Relaxed structures: Zn4GeSiO8

One point defect at a time was put into Zn4GeSiO8: O vacancy (next to 1 Si); Zn interstitial. The perfect cell has 28 atoms. Its lattice was held, and the atoms relaxed.

Zn4GeSiO8 (I-4), relaxed in PBEsol (GPAW):
{"group": "I-4", "cell": {"a": 7.084, "c": 6.553}, "sites": [["Ge", "2b", 0, 0, 0.5], ["O", "8g", 0.015, 0.2086, 0.6495], ["O", "8g", 0.0158, 0.3039, 0.1123], ["Si", "2c", 0, 0.5, 0.25], ["Zn", "8g", 0.1535, 0.7513, 0.8817]]}

A neutral O vacancy (next to 1 Si) in Zn4GeSiO8 (I-4), 28-atom cell, relaxed in PBEsol (GPAW):
27
Lattice="-6.5531 0 0 0 0 7.0843 0 7.0843 0" pbc="T T T"
O -2.274 1.464 0.115
O -5.76 2.161 0.105
Zn -0.771 5.312 1.011
O -3.948 3.659 1.333
O -4.271 6.948 1.442
Zn -5.759 1.087 1.824
Zn -2.48 2.42 1.81
O -0.967 3.656 2.048
O -0.756 6.939 2.177
Zn -4.031 5.288 2.448
O -2.589 1.364 3.451
O -5.537 2.125 3.484
Ge -0.037 3.566 3.561
Si -1.684 7.05 3.572
O -5.534 4.993 3.683
O -2.574 5.65 3.721
Zn -4 2.024 4.76
O -0.74 0.129 4.929
O -1.059 3.425 5.014
Zn -5.739 6.085 5.282
Zn -2.761 4.397 5.351
O -4.255 0.231 5.593
Zn -0.741 1.767 6.004
O -5.769 4.904 6.878
O -2.317 5.58 6.901
Si -4.829 3.535 7.012
Ge -3.273 7.078 7.053

A neutral O vacancy (next to 1 Si) in Zn4GeSiO8 (I-4), 28-atom cell, relaxed in LDA (SIESTA):
27
Lattice="-6.4679 0 0 0 0 6.9488 0 6.9488 0" pbc="T T T"
O -2.289 1.5 0.037
O -5.645 2.075 0.039
Zn -0.74 5.212 1.006
O -3.931 3.523 1.348
O -4.177 6.891 1.464
Zn -5.691 1.121 1.799
Zn -2.445 2.335 1.777
O -0.901 3.512 1.946
O -0.782 6.86 2.104
Zn -3.978 5.182 2.347
O -2.537 1.375 3.444
O -5.507 2.047 3.509
Ge -0.052 3.509 3.495
O -5.494 4.945 3.547
Si -1.682 6.908 3.511
O -2.52 5.488 3.603
Zn -3.942 2.018 4.727
O -0.78 0.066 4.883
O -1.029 3.431 4.969
Zn -2.751 4.329 5.248
Zn -5.668 5.961 5.173
O -4.155 0.177 5.422
Zn -0.722 1.737 5.85
O -5.645 4.84 6.781
O -2.331 5.422 6.841
Si -4.733 3.457 6.854
Ge -3.232 6.947 6.911

A neutral Zn interstitial in Zn4GeSiO8 (I-4), 28-atom cell, relaxed in PBEsol (GPAW):
29
Lattice="-6.5531 0 0 0 0 7.0843 0 7.0843 0" pbc="T T T"
Si -5.018 3.533 0.03
O -2.19 5.611 0.117
O -5.963 2.202 0.165
O -3.975 3.619 1.322
Zn -0.595 5.343 1.306
O -4.049 0.129 1.373
Zn -2.44 2.216 1.639
Zn -5.659 1.145 1.799
O -0.678 0.039 2.044
O -1.097 3.646 2.179
Zn -4.028 5.481 2.267
O -2.414 1.353 3.429
O -5.557 5.345 3.395
O -2.407 5.74 3.44
Si -1.459 0.008 3.497
Zn -5.979 3.567 3.459
O -5.621 1.784 3.619
Ge -2.297 3.848 3.661
Zn -3.977 1.715 4.569
O -0.979 3.587 5.036
O -0.718 7.068 4.967
Zn -5.678 5.912 5.238
O -4.144 0.019 5.534
Zn -0.502 1.752 5.683
O -4.128 3.372 5.733
Zn -2.375 3.949 6.341
Ge -3.106 0.021 6.946
O -2.184 1.569 6.921
O -5.802 4.983 7.01

A neutral Zn interstitial in Zn4GeSiO8 (I-4), 28-atom cell, relaxed in LDA (SIESTA):
29
Lattice="-6.4679 0 0 0 0 6.9488 0 6.9488 0" pbc="T T T"
O -5.675 4.956 0.034
O -5.91 2.15 0.126
Si -4.972 3.471 0.08
O -2.316 5.411 0.286
O -3.856 0.328 1.357
O -4.021 3.435 1.43
Zn -0.6 5.281 1.358
Zn -2.427 2.01 1.633
Zn -5.583 1.098 1.759
O -0.779 0.172 1.971
O -1.114 3.506 2.085
Zn -3.933 5.431 2.086
O -5.55 5.317 3.141
Zn -5.849 3.493 3.197
O -2.392 5.643 3.303
Si -1.451 0.01 3.473
O -2.35 1.372 3.531
O -5.611 1.719 3.629
Ge -2.251 3.773 3.638
Zn -3.952 1.725 4.564
O -0.742 6.827 4.937
O -0.839 3.658 4.962
Zn -5.634 5.65 5.087
Zn -0.374 1.734 5.407
O -4.119 6.899 5.377
O -4.08 3.403 5.657
Zn -2.244 3.732 6.322
Ge -3.025 0.013 6.723
O -2.135 1.592 6.659
